Relaxed structures: SiO2

A uniaxial stress strained SiO2 along [0001]. Positive strain is tensile. The atoms and the rest of the lattice relaxed, so that the only stress is the imposed one.

SiO2 (P6322), relaxed in r2SCAN+D4 (VASP):
{"group": "P6_322", "cell": {"a": 5.035, "c": 8.562}, "sites": [["O", "2c", "1/3", "2/3", 0.25], ["O", "6g", 0, 0.4135, 0], ["Si", "4f", "1/3", "2/3", 0.063]]}

SiO2 (P6322), -0.8% uniaxial strain along [0001], relaxed in HSE06 (VASP):
{"group": "P6_322", "cell": {"a": 5.107, "c": 8.484}, "sites": [["O", "2c", "1/3", "2/3", 0.25], ["O", "6g", 0, 0.4287, 0], ["Si", "4f", "1/3", "2/3", 0.0619]]}

SiO2 (P6322), -0.8% uniaxial strain along [0001], relaxed in PBEsol (VASP):
{"group": "P6_322", "cell": {"a": 5.095, "c": 8.533}, "sites": [["O", "2c", "1/3", "2/3", 0.25], ["O", "6g", 0, 0.4179, 0], ["Si", "4f", "1/3", "2/3", 0.062]]}

SiO2 (P6322), -0.8% uniaxial strain along [0001], relaxed in r2SCAN (VASP):
{"group": "P6_322", "cell": {"a": 5.066, "c": 8.497}, "sites": [["O", "2c", "1/3", "2/3", 0.25], ["O", "6g", 0, 0.4174, 0], ["Si", "4f", "1/3", "2/3", 0.0621]]}

SiO2 (P6322), -0.8% uniaxial strain along [0001], relaxed in r2SCAN+D4 (VASP):
{"group": "P6_322", "cell": {"a": 5.04, "c": 8.494}, "sites": [["O", "2c", "1/3", "2/3", 0.25], ["O", "6g", 0, 0.4122, 0], ["Si", "4f", "1/3", "2/3", 0.0622]]}

SiO2 (P6322), -1.6% uniaxial strain along [0001], relaxed in HSE06 (VASP):
{"group": "P6_322", "cell": {"a": 5.12, "c": 8.416}, "sites": [["O", "2c", "1/3", "2/3", 0.25], ["O", "6g", 0, 0.4292, 0], ["Si", "4f", "1/3", "2/3", 0.061]]}

SiO2 (P6322), -1.6% uniaxial strain along [0001], relaxed in PBEsol (VASP):
{"group": "P6_322", "cell": {"a": 5.112, "c": 8.464}, "sites": [["O", "2c", "1/3", "2/3", 0.25], ["O", "6g", 0, 0.4195, 0], ["Si", "4f", "1/3", "2/3", 0.061]]}

SiO2 (P6322), -1.6% uniaxial strain along [0001], relaxed in r2SCAN (VASP):
{"group": "P6_322", "cell": {"a": 5.083, "c": 8.429}, "sites": [["O", "2c", "1/3", "2/3", 0.25], ["O", "6g", 0, 0.4187, 0], ["Si", "4f", "1/3", "2/3", 0.0612]]}

SiO2 (P6322), -1.6% uniaxial strain along [0001], relaxed in r2SCAN+D4 (VASP):
{"group": "P6_322", "cell": {"a": 5.054, "c": 8.425}, "sites": [["O", "2c", "1/3", "2/3", 0.25], ["O", "6g", 0, 0.413, 0], ["Si", "4f", "1/3", "2/3", 0.0613]]}

SiO2 (P6322), -2.4% uniaxial strain along [0001], relaxed in HSE06 (VASP):
{"group": "P6_322", "cell": {"a": 5.134, "c": 8.347}, "sites": [["O", "2c", "1/3", "2/3", 0.25], ["O", "6g", 0, 0.4302, 0], ["Si", "4f", "1/3", "2/3", 0.0601]]}

SiO2 (P6322), -2.4% uniaxial strain along [0001], relaxed in PBEsol (VASP):
{"group": "P6_322", "cell": {"a": 5.128, "c": 8.396}, "sites": [["O", "2c", "1/3", "2/3", 0.25], ["O", "6g", 0, 0.4206, 0], ["Si", "4f", "1/3", "2/3", 0.0601]]}

SiO2 (P6322), -2.4% uniaxial strain along [0001], relaxed in r2SCAN (VASP):
{"group": "P6_322", "cell": {"a": 5.099, "c": 8.36}, "sites": [["O", "2c", "1/3", "2/3", 0.25], ["O", "6g", 0, 0.4199, 0], ["Si", "4f", "1/3", "2/3", 0.0602]]}

SiO2 (P6322), -2.4% uniaxial strain along [0001], relaxed in r2SCAN+D4 (VASP):
{"group": "P6_322", "cell": {"a": 5.069, "c": 8.357}, "sites": [["O", "2c", "1/3", "2/3", 0.25], ["O", "6g", 0, 0.4137, 0], ["Si", "4f", "1/3", "2/3", 0.0603]]}

SiO2 (P6322), -2.4% uniaxial strain along [0001], other dimensions held, relaxed in HSE06 (VASP):
{"group": "P6_322", "cell": {"a": 5.093, "c": 8.347}, "sites": [["O", "2c", "1/3", "2/3", 0.25], ["O", "6g", 0, 0.421, 0], ["Si", "4f", "1/3", "2/3", 0.0603]]}

SiO2 (P6322), -2.4% uniaxial strain along [0001], other dimensions held, relaxed in PBEsol (VASP):
{"group": "P6_322", "cell": {"a": 5.077, "c": 8.396}, "sites": [["O", "2c", "1/3", "2/3", 0.25], ["O", "6g", 0, 0.4103, 0], ["Si", "4f", "1/3", "2/3", 0.0603]]}

SiO2 (P6322), -2.4% uniaxial strain along [0001], other dimensions held, relaxed in r2SCAN (VASP):
{"group": "P6_322", "cell": {"a": 5.05, "c": 8.36}, "sites": [["O", "2c", "1/3", "2/3", 0.25], ["O", "6g", 0, 0.4101, 0], ["Si", "4f", "1/3", "2/3", 0.0604]]}

SiO2 (P6322), -2.4% uniaxial strain along [0001], other dimensions held, relaxed in r2SCAN+D4 (VASP):
{"group": "P6_322", "cell": {"a": 5.024, "c": 8.357}, "sites": [["O", "2c", "1/3", "2/3", 0.25], ["O", "6g", 0, 0.4054, 0], ["Si", "4f", "1/3", "2/3", 0.0605]]}
